ZrTi2Pd4Sb4 (I-42m)

This crystal was modelled from Zr3Pd4Sb4 (I-42m) by replacing 66.7% of the Zr by Ti in an ordered pattern.

HSE06: hybrid DFT (VASP), gave the structure
r2SCAN: meta-GGA DFT (VASP), relaxed for itself
PET-MAD-S 1.6: machine-learned potential, relaxed for itself

Computing times, on virtual CPUs of a shared Intel Xeon server
Method | k-points | One run
HSE06 (VASP) | 3×3×3 | not given
r2SCAN (VASP) | 6×6×6 | not given
TASK (VASP) | 6×6×6 | not given
M06-SX (VASP) | 3×3×3 | not given
PET-MAD-S 1.6 | n/a | under 1 s on 1 CPU
PBEsol+DMFT (w2dynamics) | 6×6×6 | 17 min on 8 CPUs
One run is the wall time to compute the 11-atom cell from scratch, at fixed geometry with those k-points, plus any analysis of its bands, orbitals and charges, which differs between methods. Semilocal runs correct the energies, forces and stresses of HSE06 (VASP) for a coarse k-mesh, and a single run's time leaves them out. DMFT's k-points and times are for primitive cells, which can have fewer atoms, and one run covers its bands and all the iterations of its loop.

Spin-orbit coupling is left out of the properties listed below, though the crystal holds Sb. The HSE06 k-mesh is coarse, which can put its gap about 0.05 eV off.

data_ZrTi2Pd4Sb4
_symmetry_space_group_name_H-M 'I-42m'
_symmetry_Int_Tables_number 121
_cell_length_a 6.21
_cell_length_b 6.21
_cell_length_c 12.237
_cell_angle_alpha 90
_cell_angle_beta 90
_cell_angle_gamma 90
loop_
_atom_site_label
_atom_site_fract_x
_atom_site_fract_y
_atom_site_fract_z
Zr1 0 0 0
Ti1 0 0.5 0.25
Pd1 0.2572 0.2572 0.3677
Sb1 0 0.5 0
Sb2 0 0 0.2597

Property | Method and value
Band gap (eV) | HSE06 gives 1.05, r2SCAN gives 0.83
Formation energy (eV/atom) | HSE06 gives −0.813, r2SCAN gives −0.718, PET-MAD-S 1.6 gives −0.667
Volume per atom (Å³) | HSE06 gives 21.45, r2SCAN gives 21.79, PET-MAD-S 1.6 gives 21.91
Bulk modulus (GPa) | PET-MAD-S 1.6 gives 100
Harmonic-mean electron mass (m_e) | r2SCAN gives 1.643
Harmonic-mean hole mass (m_e) | r2SCAN gives 0.68

In HSE06 the gap is indirect. PBEsol in the program VASP disagrees on the harmonic-mean electron mass, giving 0.748 m_e. Dynamical mean-field theory (PBEsol+DMFT in w2dynamics; U = 5.1 eV and J = 0.7 eV on Pd d; U = 3.7 eV and J = 0.57 eV on Ti d; a static U of 2 eV on Sb p) describes the paramagnet at 600 K. Such results depend on U and J, and a gap is typically 0.6 eV off. The paramagnet is an insulator, whose states are 47% Ti and Pd d just below the gap and 81% just above. It has a gap of about 0.6 eV and no large unscreened d moment.

At 0 K, PET-MAD-S 1.6 finds no imaginary vibration at the zone centre. Its HSE06 energy of mixing from Zr3Pd4Sb4 and Ti3Pd4Sb4 in the I-42m structure is +10 meV/atom.